Relaxed structures: HgSO4

Hydrostatic pressure was applied to HgSO4. The atoms and the lattice relaxed at each pressure.

HgSO4 (F-43m), at 2 GPa, relaxed in PBE (VASP):
{"group": "F-43m", "cell": {"a": 8.405}, "sites": [["Hg", "4c", 0.25, 0.25, 0.25], ["O", "16e", 0.1011, 0.1011, 0.1011], ["S", "4a", 0, 0, 0]]}

HgSO4 (F-43m), at 4 GPa, relaxed in PBE (VASP):
{"group": "F-43m", "cell": {"a": 8.322}, "sites": [["Hg", "4c", 0.25, 0.25, 0.25], ["O", "16e", 0.1017, 0.1017, 0.1017], ["S", "4a", 0, 0, 0]]}

HgSO4 (F-43m), at 6 GPa, relaxed in PBE (VASP):
{"group": "F-43m", "cell": {"a": 8.251}, "sites": [["Hg", "4c", 0.25, 0.25, 0.25], ["O", "16e", 0.1021, 0.1021, 0.1021], ["S", "4a", 0, 0, 0]]}

HgSO4 (F-43m), at 8 GPa, relaxed in PBE (VASP):
{"group": "F-43m", "cell": {"a": 8.189}, "sites": [["Hg", "4c", 0.25, 0.25, 0.25], ["O", "16e", 0.1025, 0.1025, 0.1025], ["S", "4a", 0, 0, 0]]}
